Relaxed structures: Fe5Mn3Pt2

In Fe5Mn3Pt2, every Mn atom was replaced by Ni or Pd. Each began in the structure of Fe5Mn3Pt2, and the atoms and the lattice relaxed within its symmetry.

Fe5Mn3Pt2 (R-3m), spin-polarized, unstable to distortion according to a learned potential, relaxed in PBE (VASP):
{"group": "R-3m", "cell": {"a": 4.136, "c": 25.386}, "sites": [["Fe", "3a", 0, 0, 0], ["Fe", "6c", 0, 0, 0.1967], ["Fe", "6c", 0, 0, 0.4061], ["Mn", "3b", 0, 0, 0.5], ["Mn", "6c", 0, 0, 0.1018], ["Pt", "6c", 0, 0, 0.2983]]}

Fe5Pd3Pt2 (R-3m), held on the lattice of Fe5Mn3Pt2, spin-polarized, relaxed in PBE (VASP):
{"group": "R-3m", "cell": {"a": 4.137, "c": 25.386}, "sites": [["Fe", "3a", 0, 0, 0], ["Fe", "6c", 0, 0, 0.1989], ["Fe", "6c", 0, 0, 0.3982], ["Pd", "3b", 0, 0, 0.5], ["Pd", "6c", 0, 0, 0.1004], ["Pt", "6c", 0, 0, 0.2968]]}
